Computed properties of KNa2H3Cl6 (C2/m)

KNa2H3Cl6 was derived from KHBr2 (R-3m) by replacing Br by Cl, then replacing 66.7% of the K by Na in an ordered pattern.

We optimised the atoms and lattice with plane-wave HSE06 in our DFT code, keeping the symmetry. For comparison we relaxed it with r2SCAN (our DFT code) and the machine-learned potential PET-OMAD-S.

Computing times, on virtual CPUs of a shared AMD EPYC server
Method | k-points | One run
HSE06 (our DFT code) | 5×5×5 | 2.2 min on 4 CPUs
r2SCAN (our DFT code) | 5×5×5 | 84 s on 1 CPU
rSCAN (VASP) | 5×5×5 | not given
TM (VASP) | 5×5×5 | not given
DD-r2SCANH (VASP) | 3×3×3 | not given
PET-OMAD-S | n/a | under 1 s on 1 CPU
One run is the wall time to compute the 12-atom cell from scratch, at fixed geometry with those k-points, plus any analysis of its bands, orbitals and charges, which differs between methods. One run of DD-r2SCANH (VASP) leaves out the run for its permittivity.

Property | HSE06 | r2SCAN | PET-OMAD-S
Band gap (eV) | 6.59 | 6.12 | n/a
Formation energy (eV/atom) | −1.252 | −1.341 | −1.231
Volume per atom (Å³) | 25.93 | 25.14 | 25.24
Bulk modulus (GPa) | n/a | n/a | 14
Harmonic-mean electron mass (m_e) | n/a | 0.466 | n/a

In HSE06 the gap is direct in this ordered cell. The hybrid DD-r2SCANH in the program VASP disagrees on the band gap, giving 8.99 eV.

At 0 K, PET-OMAD-S finds no imaginary vibration in a supercell of 24 atoms. Its HSE06 energy of mixing from KHCl2 and NaHCl2 in the R-3m structure is +4 meV/atom.

data_KNa2H3Cl6
_symmetry_space_group_name_H-M 'C2/m'
_symmetry_Int_Tables_number 12
_cell_length_a 7.775
_cell_length_b 13.5
_cell_length_c 6.475
_cell_angle_alpha 90
_cell_angle_beta 113.67
_cell_angle_gamma 90
loop_
_atom_site_label
_atom_site_fract_x
_atom_site_fract_y
_atom_site_fract_z
H1 0 0.3183 0.5
H2 0 0 0.5
Na1 0 0.1672 0
K1 0 0.5 0
Cl1 0.0567 0 0.7585
Cl2 0.4006 0.1813 0.2394

K has 6 Cl at 3.16 Å; Na has 6 Cl at 2.85 to 2.88 Å.